Relaxed structures: WCo3

In WCo3, one Co atom in 18 was replaced by Ni, Zn or Pt. All runs used one cell of 24 atoms, in which the atoms and the lattice relaxed.

Ni substituting for Co in WCo3 (P63/mmc), 1 in 18, spin-polarized, relaxed in PBEsol:
24
Lattice="5.0562 0 4.0465 -2.5281 4.365 4.0465 -2.5281 -4.365 4.0465" pbc="T T T"
Co 0.002 -1.415 3.033
Co -1.224 0.709 3.033
Co 1.223 0.712 3.031
W 0.001 -2.922 5.041
Co -2.528 -2.949 5.058
Co -1.227 -0.711 5.054
Co 1.228 -0.708 5.052
Co 3.83 -0.706 5.057
W -2.528 1.45 5.058
Co 0.002 1.411 5.06
W 2.527 1.443 5.075
Co -1.302 3.659 5.059
Co 1.305 -3.653 7.085
W -2.541 -1.448 7.083
Ni 0 -1.414 7.081
W 2.541 -1.448 7.08
Co -3.832 0.709 7.083
Co -1.229 0.709 7.079
Co 1.229 0.709 7.083
W 0 2.918 7.081
Co 2.527 2.95 7.083
Co -1.228 -0.708 9.111
Co 1.227 -0.711 9.109
Co -0.002 1.411 9.102

Zn substituting for Co in WCo3 (P63/mmc), 1 in 18, spin-polarized, relaxed in PBEsol:
24
Lattice="5.0851 0 4.0606 -2.5431 4.363 4.0613 -2.5431 -4.363 4.0613" pbc="T T T"
Co 0.002 -1.412 3.048
Co -1.217 0.712 3.048
Co 1.225 0.73 3.04
W 0 -2.957 5.015
Co -2.543 -2.942 5.077
Co -1.246 -0.73 5.061
Co 1.243 -0.725 5.056
Co 3.861 -0.707 5.068
W -2.543 1.441 5.077
Co 0.004 1.403 5.085
W 2.542 1.406 5.137
Co -1.319 3.656 5.085
Co 1.317 -3.632 7.113
W -2.605 -1.443 7.116
Zn -0.001 -1.365 7.107
W 2.604 -1.443 7.098
Co -3.869 0.712 7.105
Co -1.252 0.733 7.098
Co 1.251 0.733 7.116
W -0.001 2.933 7.107
Co 2.539 2.951 7.105
Co -0.005 1.403 9.129
Co -1.244 -0.725 9.158
Co 1.245 -0.73 9.153

Pt substituting for Co in WCo3 (P63/mmc), 1 in 18, spin-polarized, relaxed in PBEsol:
24
Lattice="5.0997 0 4.0718 -2.55 4.3874 4.072 -2.55 -4.3874 4.072" pbc="T T T"
Co 0.012 -1.42 3.049
Co -1.226 0.712 3.06
Co 1.228 0.699 3.052
W -0.005 -2.975 5.031
Co -2.55 -2.964 5.09
Co -1.26 -0.702 5.059
Co 1.265 -0.705 5.058
Co 3.871 -0.711 5.089
Co 0.001 1.425 5.085
W 2.555 1.413 5.149
W -2.55 1.461 5.09
Co -1.321 3.676 5.091
Co 1.321 -3.688 7.128
W -2.627 -1.461 7.132
W 2.626 -1.461 7.119
Pt 0 -1.414 7.126
Co -3.874 0.712 7.119
Co -1.26 0.742 7.116
Co 1.26 0.742 7.136
W 0 2.931 7.126
Co 2.537 2.968 7.131
Co -1.266 -0.705 9.194
Co 1.259 -0.702 9.193
Co -0.002 1.425 9.166
